Relaxed structures: Ba5Ta4O15

In Ba5Ta4O15, one O atom in 15 (site 3 of 3) was replaced by Si or Ge. All runs used one cell of 24 atoms, in which the atoms and the lattice relaxed.

Si substituting for O (site 3 of 3) in Ba5Ta4O15 (P-3m1), 1 in 15, spin-polarized, relaxed in r2SCAN (our DFT code):
24
Lattice="5.9864 -0.1169 0.1764 -3.0944 5.1259 -0.1764 0.3666 -0.2117 12.2268" pbc="T T T"
Ba -3.025 5.086 0.003
O 1.59 2.421 0.071
O -1.411 2.482 0.084
O 0.037 4.99 0.084
Ta 3.113 1.542 1.395
O 1.544 0.785 2.37
O 2.984 3.279 2.37
O 4.437 0.778 2.542
Ba 0.076 3.295 2.565
Ta -2.925 5.028 3.639
O -1.534 4.225 4.545
O 0.071 1.576 4.624
O 1.563 4.159 4.624
Ba 3.141 1.526 5.301
Ba 0.152 3.252 6.685
O 1.428 0.842 7.319
O 2.877 3.352 7.319
O 4.538 0.719 7.695
Ta 6.07 -0.165 8.368
Si -1.23 4.05 9.589
Ba 3.201 1.491 9.68
O 0.318 1.514 9.968
O 1.74 3.976 9.968
Ta 0.532 3.032 11.107

Si substituting for O (site 3 of 3) in Ba5Ta4O15 (P-3m1), 1 in 15, spin-polarized, relaxed in PBEsol (our DFT code) (doubtful):
24
Lattice="5.9028 -0.091 0.1567 -3.0302 5.0665 -0.1567 0.3225 -0.1862 12.1676" pbc="T T T"
O 1.665 2.356 0.014
Ba -2.956 5.024 0.042
O -1.308 2.428 0.129
O 0.116 4.894 0.129
Ta 3.08 1.539 1.386
O 1.528 0.788 2.356
O 2.954 3.259 2.356
O 4.421 0.765 2.549
Ba 0.064 3.28 2.582
Ta -2.91 4.997 3.643
O -1.502 4.184 4.536
O 0.065 1.594 4.63
O 1.524 4.122 4.63
Ba 3.04 1.562 5.272
Ba 0.095 3.262 6.667
O 1.394 0.867 7.289
O 2.819 3.335 7.289
O 4.424 0.763 7.581
Ta 5.934 -0.109 8.316
Ba 3.083 1.537 9.529
Si -1.239 4.033 9.589
O 0.27 1.503 9.887
O 1.706 3.99 9.887
Ta 0.498 3.03 11.076

Si substituting for O (site 3 of 3) in Ba5Ta4O15 (P-3m1), 1 in 15, spin-polarized, relaxed in HSE06 (VASP):
24
Lattice="5.9908 -0.1326 0.2015 -3.1102 5.1219 -0.2015 0.4178 -0.2412 12.2377" pbc="T T T"
Ba -3.042 5.083 -0.033
O 1.576 2.416 0.063
O -1.422 2.483 0.072
O 0.019 4.979 0.072
Ta 3.108 1.532 1.399
O 1.525 0.783 2.357
O 2.965 3.277 2.357
O 4.412 0.779 2.554
Ba 0.087 3.276 2.57
Ta -2.918 5.011 3.604
O -1.536 4.213 4.515
O 0.071 1.564 4.613
O 1.562 4.146 4.613
Ba 3.201 1.478 5.348
Ba 0.213 3.203 6.676
O 1.458 0.82 7.341
O 2.899 3.316 7.341
O 4.588 0.678 7.742
Ta 6.114 -0.204 8.428
Si -1.18 4.008 9.571
Ba 3.223 1.466 9.677
O 0.367 1.478 9.985
O 1.784 3.933 9.985
Ta 0.57 2.997 11.122

Ge substituting for O (site 3 of 3) in Ba5Ta4O15 (P-3m1), 1 in 15, spin-polarized, relaxed in r2SCAN (our DFT code):
24
Lattice="5.9978 -0.1213 0.1876 -3.1039 5.1336 -0.1876 0.3915 -0.226 12.2441" pbc="T T T"
Ba -3.034 5.093 0.002
O 1.588 2.425 0.072
O -1.412 2.482 0.087
O 0.038 4.995 0.087
Ta 3.125 1.538 1.403
O 1.545 0.785 2.374
O 2.986 3.282 2.374
O 4.437 0.78 2.559
Ba 0.085 3.293 2.567
Ta -2.922 5.028 3.633
O -1.533 4.226 4.541
O 0.076 1.571 4.625
O 1.571 4.161 4.625
Ba 3.163 1.516 5.308
Ba 0.168 3.244 6.683
O 1.436 0.838 7.322
O 2.886 3.349 7.322
O 4.562 0.708 7.713
Ta 6.094 -0.177 8.383
Ge -1.216 4.043 9.595
Ba 3.22 1.482 9.689
O 0.345 1.502 9.987
O 1.766 3.963 9.987
Ta 0.566 3.015 11.128

Ge substituting for O (site 3 of 3) in Ba5Ta4O15 (P-3m1), 1 in 15, spin-polarized, relaxed in PBEsol (our DFT code) (doubtful):
24
Lattice="5.9142 -0.0964 0.1666 -3.0406 5.0737 -0.1666 0.3445 -0.1989 12.1846" pbc="T T T"
O 1.667 2.356 0.016
Ba -2.965 5.03 0.042
O -1.307 2.428 0.134
O 0.118 4.896 0.134
Ta 3.092 1.533 1.394
O 1.53 0.787 2.359
O 2.957 3.259 2.359
O 4.423 0.765 2.566
Ba 0.07 3.278 2.583
Ta -2.91 4.998 3.637
O -1.503 4.186 4.533
O 0.07 1.59 4.63
O 1.532 4.122 4.63
Ba 3.058 1.553 5.28
Ba 0.109 3.255 6.662
O 1.397 0.866 7.295
O 2.822 3.334 7.295
O 4.445 0.752 7.597
Ta 5.952 -0.118 8.335
Ba 3.089 1.535 9.526
Ge -1.223 4.024 9.594
O 0.293 1.491 9.907
O 1.729 3.978 9.907
Ta 0.529 3.013 11.099
